Relaxed structures: CdNiCl4

In a sheet of CdNiCl4, every Cd atom was replaced by Mg, Mn or Hg. Each began in the structure of CdNiCl4, and the atoms and the in-plane lattice relaxed within its symmetry.

A sheet of CdNiCl4, spin-polarized, relaxed in PBEsol (VASP):
6
Lattice="6.3649 0 0 0 3.5837 0 0 0 15.8564" pbc="T T F"
Cl 5.101 1.792 6.53
Cl 2.27 0 6.617
Cd 0 0 7.928
Ni 3.182 1.792 7.928
Cl 4.095 0 9.24
Cl 1.264 1.792 9.326

A sheet of MgNiCl4, spin-polarized, relaxed in PBEsol (VASP):
6
Lattice="6.0589 0 0 0 3.5054 0 0 0 15.7495" pbc="T T F"
Cl 4.979 1.753 6.511
Cl 2.101 0 6.559
Mg 0 0 7.875
Ni 3.029 1.753 7.875
Cl 3.958 0 9.191
Cl 1.08 1.753 9.239

A sheet of MnNiCl4, spin-polarized, relaxed in PBEsol (VASP):
6
Lattice="6.0863 0 0 0 3.5081 0 0 0 15.8115" pbc="T T F"
Cl 4.985 1.754 6.532
Cl 2.12 0 6.586
Mn 0 0 7.906
Ni 3.043 1.754 7.906
Cl 3.967 0 9.225
Cl 1.102 1.754 9.279

A sheet of HgNiCl4, spin-polarized, relaxed in PBEsol (VASP):
6
Lattice="6.519 0 0 0 3.5894 0 0 0 15.9184" pbc="T T F"
Cl 5.154 1.795 6.558
Cl 2.343 0 6.656
Hg 0 0 7.959
Ni 3.26 1.795 7.959
Cl 4.176 0 9.262
Cl 1.365 1.795 9.36

A sheet of MnNiCl4, held on the lattice of CdNiCl4, spin-polarized, relaxed in PBEsol (VASP):
6
Lattice="6.3641 0 0 0 3.583 0 0 0 15.8564" pbc="T T F"
Cl 5.2 1.792 6.618
Cl 2.22 0 6.651
Mn 0 0 7.928
Ni 3.182 1.792 7.928
Cl 4.144 0 9.205
Cl 1.164 1.792 9.239
